Relaxed structures: RuCo3Si8

One point defect at a time was put into RuCo3Si8: Ru-on-Si antisite; Co vacancy (site 1 of 2); Si-on-Co antisite (site 2 of 2). The perfect cell has 24 atoms. Its lattice was held, and the atoms relaxed.

RuCo3Si8 (Fmmm), relaxed in r2SCAN:
{"group": "Fmmm", "cell": {"a": 7.623, "b": 7.623, "c": 10.828}, "sites": [["Co", "4b", 0, 0, 0.5], ["Co", "8f", 0.25, 0.25, 0.25], ["Ru", "4a", 0, 0, 0], ["Si", "16m", 0, 0.2416, 0.3705], ["Si", "16n", 0.2417, 0, 0.3702]]}

RuCo3Si8 (Fmmm), relaxed in PBEsol:
{"group": "Fmmm", "cell": {"a": 7.619, "b": 7.619, "c": 10.811}, "sites": [["Co", "4b", 0, 0, 0.5], ["Co", "8f", 0.25, 0.25, 0.25], ["Ru", "4a", 0, 0, 0], ["Si", "16m", 0, 0.2418, 0.3707], ["Si", "16n", 0.2419, 0, 0.3704]]}

A neutral Ru-on-Si antisite in RuCo3Si8 (Fmmm), 24-atom cell, relaxed in r2SCAN:
24
Lattice="-2.695 2.695 5.4141 2.695 -2.695 5.4141 5.3901 5.3901 0" pbc="T T T"
Si 1.406 1.383 1.408
Si 4.008 3.984 1.408
Co 2.692 0.004 2.713
Co 5.386 2.698 2.713
Si 1.301 -1.301 3.98
Si -1.325 1.325 4.02
Si 1.312 1.343 4.013
Si 4.092 1.298 4.024
Si 1.321 4.069 4.021
Si 4.047 4.079 4.013
Ru 2.682 -2.682 5.413
Co -0.004 0.004 5.366
Co 0.007 5.383 5.425
Ru 2.718 2.672 5.459
Ru 1.3 -1.3 6.794
Si -1.313 1.313 6.78
Si 1.275 1.308 6.826
Si 4.112 1.278 6.836
Si 1.306 4.084 6.813
Si 4.082 4.115 6.826
Co 2.713 0.021 8.113
Co 5.369 2.677 8.113
Si 1.412 1.389 9.431
Si 4.001 3.978 9.431

A neutral Ru-on-Si antisite in RuCo3Si8 (Fmmm), 24-atom cell, relaxed in PBEsol:
24
Lattice="-2.6936 2.6936 5.4054 2.6936 -2.6936 5.4054 5.3873 5.3873 0" pbc="T T T"
Co 2.695 2.692 0.013
Si 1.397 1.383 1.403
Si 4.005 3.99 1.403
Co 2.69 0.003 2.705
Co 5.385 2.697 2.705
Si 1.303 -1.303 3.978
Si -1.324 1.324 4.004
Si 1.315 1.342 4.009
Si 4.086 1.301 4.018
Si 1.319 4.068 4.023
Si 4.045 4.072 4.009
Ru 2.682 -2.682 5.401
Co -0.003 0.003 5.352
Ru 2.716 2.671 5.455
Ru 1.301 -1.301 6.784
Si -1.311 1.311 6.764
Si 1.278 1.295 6.812
Si 4.107 1.28 6.827
Si 1.303 4.084 6.8
Si 4.092 4.11 6.812
Co 2.713 0.023 8.105
Co 5.365 2.674 8.105
Si 1.409 1.39 9.418
Si 3.997 3.978 9.418

A neutral Co vacancy (site 1 of 2) in RuCo3Si8 (Fmmm), 24-atom cell, relaxed in r2SCAN:
{"group": "C222", "cell": {"a": 7.623, "b": 10.828, "c": 7.623}, "sites": [["Co", "2a", 0, 0, 0], ["Co", "2c", 0, 0.5, 0.5], ["Co", "2d", 0, 0, 0.5], ["Co", "4k", 0.25, 0.25, 0.254], ["Ru", "4k", 0.25, 0.25, 0.7763], ["Si", "8l", 0.0069, 0.3785, 0.2556], ["Si", "8l", 0.0082, 0.1199, 0.254], ["Si", "8l", 0.2407, 0.3884, 0.018], ["Si", "8l", 0.2482, 0.1248, 0.5018]]}

A neutral Co vacancy (site 1 of 2) in RuCo3Si8 (Fmmm), 24-atom cell, relaxed in PBEsol:
{"group": "C222", "cell": {"a": 7.619, "b": 10.811, "c": 7.619}, "sites": [["Co", "2a", 0, 0, 0], ["Co", "2c", 0, 0.5, 0.5], ["Co", "2d", 0, 0, 0.5], ["Co", "4k", 0.25, 0.25, 0.2538], ["Ru", "4k", 0.25, 0.25, 0.7764], ["Si", "8l", 0.0065, 0.379, 0.2541], ["Si", "8l", 0.008, 0.1202, 0.2534], ["Si", "8l", 0.2397, 0.3883, 0.0179], ["Si", "8l", 0.2482, 0.1248, 0.5019]]}

A neutral Si-on-Co antisite (site 2 of 2) in RuCo3Si8 (Fmmm), 24-atom cell, relaxed in r2SCAN:
{"group": "Cmmm", "cell": {"a": 7.623, "b": 10.828, "c": 7.623}, "sites": [["Co", "2d", 0, 0, 0.5], ["Co", "8m", 0.25, 0.25, 0.2483], ["Ru", "2a", 0, 0, 0], ["Ru", "2c", 0, 0.5, 0.5], ["Si", "2b", 0, 0.5, 0], ["Si", "8n", 0, 0.1265, 0.2606], ["Si", "8n", 0, 0.3633, 0.2572], ["Si", "8p", 0.2439, 0.1343, 0], ["Si", "8q", 0.2407, 0.129, 0.5]]}

A neutral Si-on-Co antisite (site 2 of 2) in RuCo3Si8 (Fmmm), 24-atom cell, relaxed in PBEsol:
{"group": "Cmmm", "cell": {"a": 7.619, "b": 10.811, "c": 7.619}, "sites": [["Co", "2d", 0, 0, 0.5], ["Co", "8m", 0.25, 0.25, 0.2486], ["Ru", "2a", 0, 0, 0], ["Ru", "2c", 0, 0.5, 0.5], ["Si", "2b", 0, 0.5, 0], ["Si", "8n", 0, 0.1263, 0.2605], ["Si", "8n", 0, 0.3633, 0.2571], ["Si", "8p", 0.244, 0.1342, 0], ["Si", "8q", 0.2406, 0.1288, 0.5]]}
